Relaxed structures: C12H10O2

In C12H10O2, every O atom was replaced by S or Se. Each began in the structure of C12H10O2, and the atoms and the lattice relaxed within its symmetry.

C12H10O2 (P21/c), relaxed in HSE06+D3 (VASP):
{"group": "P2_1/c", "cell": {"a": 9.053, "b": 5.92, "c": 9.439, "beta": 106.69}, "sites": [["C", "4e", 0.0192, 0.6847, 0.416], ["C", "4e", 0.129, 0.1161, 0.0859], ["C", "4e", 0.1481, 0.571, 0.5011], ["C", "4e", 0.2602, 0.2325, 0.174], ["C", "4e", 0.3177, 0.6901, 0.9199], ["C", "4e", 0.3727, 0.1717, 0.7493], ["H", "4e", 0.0305, 0.671, 0.8497], ["H", "4e", 0.2657, 0.7285, 0.803], ["H", "4e", 0.2716, 0.5321, 0.9488], ["H", "4e", 0.4417, 0.6747, 0.941], ["H", "4e", 0.4738, 0.0888, 0.8153], ["O", "4e", 0.2947, 0.6293, 0.5101]]}

C12H10O2 (P21/c), relaxed in rVV10 (our DFT code):
{"group": "P2_1/c", "cell": {"a": 9.068, "b": 5.84, "c": 9.236, "beta": 106.31}, "sites": [["C", "4e", 0.0207, 0.6897, 0.4141], ["C", "4e", 0.129, 0.1212, 0.0877], ["C", "4e", 0.149, 0.5712, 0.501], ["C", "4e", 0.26, 0.2401, 0.1767], ["C", "4e", 0.321, 0.6838, 0.9177], ["C", "4e", 0.3745, 0.164, 0.753], ["H", "4e", 0.0331, 0.6626, 0.8468], ["H", "4e", 0.2686, 0.7234, 0.798], ["H", "4e", 0.2746, 0.5235, 0.9487], ["H", "4e", 0.4456, 0.6694, 0.9392], ["H", "4e", 0.4772, 0.0819, 0.8196], ["O", "4e", 0.2976, 0.6293, 0.511]]}

C12H10O2 (P21/c), relaxed in r2SCAN+D3(BJ) (our DFT code):
{"group": "P2_1/c", "cell": {"a": 9.028, "b": 5.836, "c": 9.274, "beta": 106.31}, "sites": [["C", "4e", 0.0204, 0.6877, 0.4141], ["C", "4e", 0.1288, 0.1187, 0.0877], ["C", "4e", 0.1488, 0.5715, 0.501], ["C", "4e", 0.2598, 0.2361, 0.1766], ["C", "4e", 0.3195, 0.6864, 0.9186], ["C", "4e", 0.3735, 0.1679, 0.7523], ["H", "4e", 0.0326, 0.6664, 0.8466], ["H", "4e", 0.2675, 0.726, 0.8001], ["H", "4e", 0.2727, 0.5268, 0.9485], ["H", "4e", 0.4437, 0.6712, 0.9399], ["H", "4e", 0.4752, 0.0844, 0.8182], ["O", "4e", 0.2962, 0.6294, 0.5108]]}

C12H10O2 (P21/c), relaxed in r2SCAN+D4 (our DFT code):
{"group": "P2_1/c", "cell": {"a": 9.037, "b": 5.853, "c": 9.336, "beta": 106.41}, "sites": [["C", "4e", 0.0201, 0.6864, 0.414], ["C", "4e", 0.1289, 0.1177, 0.0876], ["C", "4e", 0.1486, 0.5712, 0.5007], ["C", "4e", 0.2599, 0.2343, 0.1763], ["C", "4e", 0.3188, 0.6875, 0.9185], ["C", "4e", 0.3734, 0.17, 0.7521], ["H", "4e", 0.032, 0.6686, 0.8465], ["H", "4e", 0.2668, 0.7269, 0.8008], ["H", "4e", 0.272, 0.5284, 0.9482], ["H", "4e", 0.443, 0.6721, 0.9398], ["H", "4e", 0.475, 0.0868, 0.818], ["O", "4e", 0.2958, 0.6288, 0.5102]]}

C12H10S2 (P21/c), relaxed in HSE06+D3 (VASP):
{"group": "P2_1/c", "cell": {"a": 9.526, "b": 5.705, "c": 12.393, "beta": 125.59}, "sites": [["C", "4e", 0.0071, 0.1734, 0.0815], ["C", "4e", 0.1244, 0.5088, 0.472], ["C", "4e", 0.1304, 0.1672, 0.0547], ["C", "4e", 0.237, 0.7448, 0.8433], ["C", "4e", 0.262, 0.1599, 0.6107], ["C", "4e", 0.3742, 0.014, 0.657], ["H", "4e", 0.0179, 0.1898, 0.6462], ["H", "4e", 0.114, 0.7399, 0.2462], ["H", "4e", 0.241, 0.5849, 0.8931], ["H", "4e", 0.3399, 0.7384, 0.8295], ["H", "4e", 0.4707, 0.6194, 0.1973], ["S", "4e", 0.2834, 0.5023, 0.4436]]}

C12H10S2 (P21/c), relaxed in rVV10 (our DFT code):
{"group": "P2_1/c", "cell": {"a": 9.454, "b": 5.592, "c": 12.254, "beta": 125.47}, "sites": [["C", "4e", 0.0061, 0.1785, 0.0829], ["C", "4e", 0.1259, 0.5073, 0.4712], ["C", "4e", 0.1314, 0.1741, 0.0553], ["C", "4e", 0.2428, 0.7378, 0.8407], ["C", "4e", 0.2632, 0.1478, 0.6107], ["C", "4e", 0.3778, 0.5013, 0.156], ["H", "4e", 0.0162, 0.1817, 0.6487], ["H", "4e", 0.119, 0.7448, 0.2419], ["H", "4e", 0.2445, 0.5754, 0.8917], ["H", "4e", 0.3485, 0.7296, 0.8283], ["H", "4e", 0.4746, 0.6391, 0.1951], ["S", "4e", 0.2895, 0.0013, 0.9431]]}

C12H10S2 (P21/c), relaxed in r2SCAN+D3(BJ) (our DFT code):
{"group": "P2_1/c", "cell": {"a": 9.49, "b": 5.667, "c": 12.13, "beta": 125.92}, "sites": [["C", "4e", 0.0049, 0.1776, 0.0816], ["C", "4e", 0.1264, 0.5096, 0.4731], ["C", "4e", 0.1306, 0.1707, 0.0559], ["C", "4e", 0.2406, 0.7409, 0.8423], ["C", "4e", 0.2615, 0.154, 0.6117], ["C", "4e", 0.3747, 0.0069, 0.6575], ["H", "4e", 0.014, 0.183, 0.6462], ["H", "4e", 0.1175, 0.7402, 0.2423], ["H", "4e", 0.2415, 0.581, 0.8925], ["H", "4e", 0.3454, 0.7321, 0.8302], ["H", "4e", 0.471, 0.6284, 0.197], ["S", "4e", 0.2889, 0.5034, 0.4464]]}

C12H10S2 (P21/c), relaxed in r2SCAN+D4 (our DFT code):
{"group": "P2_1/c", "cell": {"a": 9.498, "b": 5.681, "c": 12.295, "beta": 126.21}, "sites": [["C", "4e", 0.0058, 0.1759, 0.0814], ["C", "4e", 0.1256, 0.5081, 0.4728], ["C", "4e", 0.1306, 0.1706, 0.0553], ["C", "4e", 0.2379, 0.7452, 0.8421], ["C", "4e", 0.2614, 0.1539, 0.6108], ["C", "4e", 0.3744, 0.0063, 0.6564], ["H", "4e", 0.0155, 0.1857, 0.6457], ["H", "4e", 0.1128, 0.7368, 0.2439], ["H", "4e", 0.2413, 0.5849, 0.8923], ["H", "4e", 0.341, 0.7386, 0.8285], ["H", "4e", 0.4707, 0.6291, 0.1958], ["S", "4e", 0.2871, 0.5004, 0.4458]]}

C12H10Se2 (P21/c), relaxed in HSE06+D3 (VASP):
{"group": "P2_1/c", "cell": {"a": 9.798, "b": 5.703, "c": 12.895, "beta": 126.9}, "sites": [["C", "4e", 0.0073, 0.1696, 0.0805], ["C", "4e", 0.1207, 0.5025, 0.4741], ["C", "4e", 0.1278, 0.1693, 0.0557], ["C", "4e", 0.2306, 0.7351, 0.84], ["C", "4e", 0.2573, 0.1567, 0.6126], ["C", "4e", 0.3685, 0.011, 0.6593], ["H", "4e", 0.0182, 0.1972, 0.6447], ["H", "4e", 0.106, 0.7472, 0.2469], ["H", "4e", 0.2364, 0.5802, 0.8918], ["H", "4e", 0.3279, 0.7235, 0.8243], ["H", "4e", 0.4644, 0.6217, 0.2001], ["Se", "4e", 0.2884, 0.0132, 0.9446]]}

C12H10Se2 (P21/c), relaxed in rVV10 (our DFT code):
{"group": "P2_1/c", "cell": {"a": 9.77, "b": 5.611, "c": 12.637, "beta": 126.89}, "sites": [["C", "4e", 0.0049, 0.1759, 0.0811], ["C", "4e", 0.1225, 0.5021, 0.4742], ["C", "4e", 0.1279, 0.1763, 0.0566], ["C", "4e", 0.2383, 0.7238, 0.839], ["C", "4e", 0.2572, 0.1453, 0.6136], ["C", "4e", 0.3706, 0.5025, 0.1602], ["H", "4e", 0.014, 0.1869, 0.6459], ["H", "4e", 0.1132, 0.7411, 0.743], ["H", "4e", 0.2429, 0.5688, 0.8937], ["H", "4e", 0.3381, 0.7102, 0.8248], ["H", "4e", 0.4667, 0.639, 0.2001], ["Se", "4e", 0.2947, 0.016, 0.9448]]}

C12H10Se2 (P21/c), relaxed in r2SCAN+D3(BJ) (our DFT code):
{"group": "P2_1/c", "cell": {"a": 9.786, "b": 5.653, "c": 12.587, "beta": 127.21}, "sites": [["C", "4e", 0.0046, 0.1745, 0.0804], ["C", "4e", 0.1226, 0.5035, 0.4753], ["C", "4e", 0.1274, 0.1735, 0.0569], ["C", "4e", 0.2341, 0.7302, 0.8395], ["C", "4e", 0.2561, 0.1499, 0.614], ["C", "4e", 0.3683, 0.0033, 0.6605], ["H", "4e", 0.0134, 0.1889, 0.6444], ["H", "4e", 0.1097, 0.7496, 0.2431], ["H", "4e", 0.2372, 0.5756, 0.8923], ["H", "4e", 0.333, 0.716, 0.8255], ["H", "4e", 0.4642, 0.6312, 0.2008], ["Se", "4e", 0.2928, 0.0125, 0.9472]]}

C12H10Se2 (P21/c), relaxed in r2SCAN+D4 (our DFT code):
{"group": "P2_1/c", "cell": {"a": 9.801, "b": 5.675, "c": 12.747, "beta": 127.53}, "sites": [["C", "4e", 0.0056, 0.1728, 0.0802], ["C", "4e", 0.1219, 0.5023, 0.4752], ["C", "4e", 0.1275, 0.173, 0.0565], ["C", "4e", 0.2304, 0.7351, 0.8387], ["C", "4e", 0.2562, 0.1506, 0.6133], ["C", "4e", 0.3682, 0.0037, 0.6596], ["H", "4e", 0.015, 0.1917, 0.6439], ["H", "4e", 0.1037, 0.745, 0.2444], ["H", "4e", 0.2367, 0.5796, 0.8914], ["H", "4e", 0.3268, 0.724, 0.8223], ["H", "4e", 0.464, 0.6306, 0.1998], ["Se", "4e", 0.2913, 0.0145, 0.9471]]}
